Relaxed structures: HfSn2S3Se3

One point defect at a time was put into a sheet of HfSn2S3Se3: S vacancy (next to 1 Hf and 2 Sn); Sn-on-S antisite (next to 3 Sn); Sn-on-Se antisite (next to 2 Hf and 1 Sn). The perfect cell has 27 atoms. Its lattice was held, and the atoms relaxed.

A sheet of HfSn2S3Se3, relaxed in r2SCAN:
27
Lattice="2.106 -11.0256 0 8.5454 7.3462 0 0 0 16.14" pbc="T T F"
Se 3.493 -6.951 6.505
Se 2.791 -3.276 6.505
Se 9.288 -2.035 6.543
Se 2.089 0.399 6.505
Se 8.586 1.64 6.543
Se 7.884 5.315 6.543
S 6.418 -4.488 6.602
S 5.716 -0.813 6.602
S 5.014 2.862 6.602
Sn 4.283 -4.896 7.995
Sn 7.129 -2.448 8.019
Sn 3.581 -1.221 7.995
Sn 6.427 1.228 8.019
Sn 2.879 2.454 7.995
Sn 5.725 4.903 8.019
Hf 10.616 -3.686 8.262
Hf 9.914 -0.011 8.262
Hf 9.212 3.664 8.262
S 2.797 -8.989 9.538
S 2.095 -5.314 9.538
S 8.486 -4.093 9.535
S 1.393 -1.639 9.538
S 7.784 -0.418 9.535
S 7.082 3.257 9.535
Se 5.662 -6.537 9.618
Se 4.96 -2.862 9.618
Se 4.258 0.813 9.618

A neutral S vacancy (next to 1 Hf and 2 Sn) in a sheet of HfSn2S3Se3, 27-atom cell, relaxed in r2SCAN:
26
Lattice="2.106 -11.0256 0 8.5454 7.3462 0 0 0 16.14" pbc="T T F"
Se 2.853 -3.264 6.359
S 6.327 -4.441 6.5
S 5.648 -0.891 6.5
Se 3.422 -6.97 6.553
Se 9.331 -2.027 6.582
Se 2.016 0.391 6.553
Se 8.531 1.671 6.64
S 4.986 2.857 6.64
Se 7.844 5.266 6.64
Sn 7.654 -5.975 7.864
Sn 6.317 1.025 7.864
Hf 0.983 -3.622 7.96
Sn 7.15 -2.444 8.004
Sn 4.275 -4.923 8.08
Sn 3.563 -1.199 8.08
Sn 2.847 2.449 8.085
Hf 2.11 -11.006 8.323
Hf 1.415 -7.367 8.323
S 8.511 -4.107 9.503
S 7.802 -0.396 9.503
S 2.791 -8.99 9.646
S 2.024 -5.253 9.553
Se 5.026 -2.849 9.628
S 1.349 -1.722 9.553
Se 5.807 -6.54 9.684
Se 4.392 0.87 9.684

A neutral S vacancy (next to 1 Hf and 2 Sn) in a sheet of HfSn2S3Se3, 27-atom cell, relaxed in PBEsol:
26
Lattice="2.0876 -10.9292 0 8.4619 7.2803 0 0 0 16.14" pbc="T T F"
Se 2.801 -3.241 6.354
S 6.252 -4.408 6.452
S 5.579 -0.885 6.452
Se 3.328 -6.915 6.552
Se 9.308 -1.998 6.614
Se 1.937 0.369 6.552
S 4.918 2.827 6.577
Se 8.492 1.65 6.662
Se 7.806 5.239 6.662
Sn 7.581 -5.934 7.829
Sn 6.251 1.024 7.829
Sn 4.896 -8.505 8.05
Hf 0.98 -3.589 8.004
Sn 7.086 -2.422 7.952
Sn 4.235 -4.884 8.062
Sn 3.528 -1.185 8.062
Hf 2.096 -10.912 8.403
Hf 1.406 -7.299 8.403
S 8.406 -4.079 9.502
S 7.702 -0.396 9.502
S 2.027 -5.196 9.6
Se 4.988 -2.823 9.604
S 1.361 -1.709 9.6
S 2.795 -8.906 9.699
Se 5.76 -6.497 9.661
Se 4.352 0.876 9.661

A neutral Sn-on-S antisite (next to 3 Sn) in a sheet of HfSn2S3Se3, 27-atom cell, relaxed in r2SCAN:
27
Lattice="2.106 -11.0256 0 8.5454 7.3462 0 0 0 16.14" pbc="T T F"
Sn 6.305 3.109 5.819
Se 8.734 1.743 6.384
Se 8.06 5.274 6.384
Se 2.816 -3.271 6.53
Se 9.227 -2.047 6.454
Se 3.595 -7.047 6.606
S 6.307 -4.491 6.61
S 5.612 -0.851 6.61
Se 2.149 0.526 6.606
Sn 7.033 -2.466 7.921
Sn 4.248 -4.878 8.057
Sn 3.555 -1.25 8.057
Hf 9.825 0.042 8.103
Hf 8.446 7.258 8.103
Sn 7.674 -6.215 8.198
Sn 6.247 1.256 8.198
Hf 9.237 3.669 8.252
Sn 4.605 -8.644 8.49
S 8.464 -4.147 9.433
S 7.743 -0.376 9.433
S 2.071 -5.367 9.501
S 1.351 -1.598 9.501
S 2.46 -9.053 9.625
S 7.279 3.295 9.643
Se 4.994 -2.855 9.685
Se 5.511 -6.537 9.823
Se 4.118 0.757 9.823

A neutral Sn-on-S antisite (next to 3 Sn) in a sheet of HfSn2S3Se3, 27-atom cell, relaxed in PBEsol:
27
Lattice="2.0876 -10.9292 0 8.4619 7.2803 0 0 0 16.14" pbc="T T F"
Sn 6.292 3.09 5.803
Se 8.663 1.719 6.412
Se 7.991 5.238 6.412
Se 2.744 -3.252 6.501
Se 9.184 -2.022 6.473
Se 3.509 -7.002 6.594
S 6.263 -4.471 6.563
S 5.565 -0.821 6.563
Se 2.073 0.517 6.594
Sn 6.976 -2.444 7.884
Sn 4.211 -4.839 8.017
Sn 3.523 -1.236 8.017
Sn 7.609 -6.167 8.183
Hf 10.448 -3.734 8.169
Hf 9.728 0.036 8.169
Sn 6.192 1.251 8.183
Hf 0.696 -3.643 8.283
Sn 4.561 -8.569 8.477
S 2.065 -5.314 9.527
S 8.362 -4.11 9.454
S 1.352 -1.585 9.527
S 7.65 -0.384 9.454
Se 4.958 -2.829 9.649
S 7.197 3.263 9.65
S 2.433 -8.975 9.672
Se 5.455 -6.462 9.811
Se 4.081 0.732 9.811

A neutral Sn-on-Se antisite (next to 2 Hf and 1 Sn) in a sheet of HfSn2S3Se3, 27-atom cell, relaxed in r2SCAN:
27
Lattice="2.106 -11.0256 0 8.5454 7.3462 0 0 0 16.14" pbc="T T F"
Sn 9.378 1.791 5.704
Se 3.092 -6.962 6.54
S 6.3 -4.511 6.517
Se 2.415 -3.414 6.54
S 5.748 -0.826 6.521
Se 1.948 0.372 6.506
S 5.039 2.886 6.521
Se 9.271 -1.936 6.646
Se 7.905 5.217 6.646
Sn 4.195 -4.913 7.925
Sn 6.706 1.281 7.862
Sn 7.752 -6.114 7.984
Sn 7.058 -2.484 7.984
Sn 3.674 -1.096 8.006
Sn 3.011 2.373 8.006
Hf 10.624 -3.685 8.307
Hf 9.941 -0.186 8.61
Hf 9.172 3.837 8.61
S 8.464 -4.097 9.472
Se 5.581 -6.508 9.563
S 1.939 -5.343 9.635
Se 4.895 -2.919 9.563
S 7.751 -0.52 9.611
Se 4.53 0.865 9.563
S 7.013 3.34 9.611
S 2.856 -9.091 9.698
S 1.41 -1.522 9.698

A neutral Sn-on-Se antisite (next to 2 Hf and 1 Sn) in a sheet of HfSn2S3Se3, 27-atom cell, relaxed in PBEsol:
27
Lattice="2.0876 -10.9292 0 8.4619 7.2803 0 0 0 16.14" pbc="T T F"
Sn 9.19 1.755 5.787
Se 3.026 -6.924 6.54
S 6.244 -4.471 6.464
Se 2.348 -3.378 6.54
S 5.703 -0.795 6.491
Se 1.886 0.36 6.502
S 5.009 2.841 6.491
Se 9.227 -1.906 6.659
Se 7.875 5.173 6.659
Sn 4.155 -4.87 7.876
Sn 6.652 1.271 7.88
Sn 7.679 -6.062 7.95
Sn 6.992 -2.464 7.95
Sn 3.634 -1.089 7.982
Sn 2.977 2.352 7.982
Hf 10.532 -3.652 8.362
Hf 9.847 -0.182 8.641
Hf 9.087 3.798 8.641
Se 5.525 -6.443 9.539
S 8.378 -4.064 9.473
Se 4.849 -2.904 9.539
S 7.667 -0.532 9.626
Se 4.497 0.859 9.558
S 6.931 3.32 9.626
S 2.868 -9.005 9.72
S 1.946 -5.292 9.651
S 1.435 -1.501 9.72
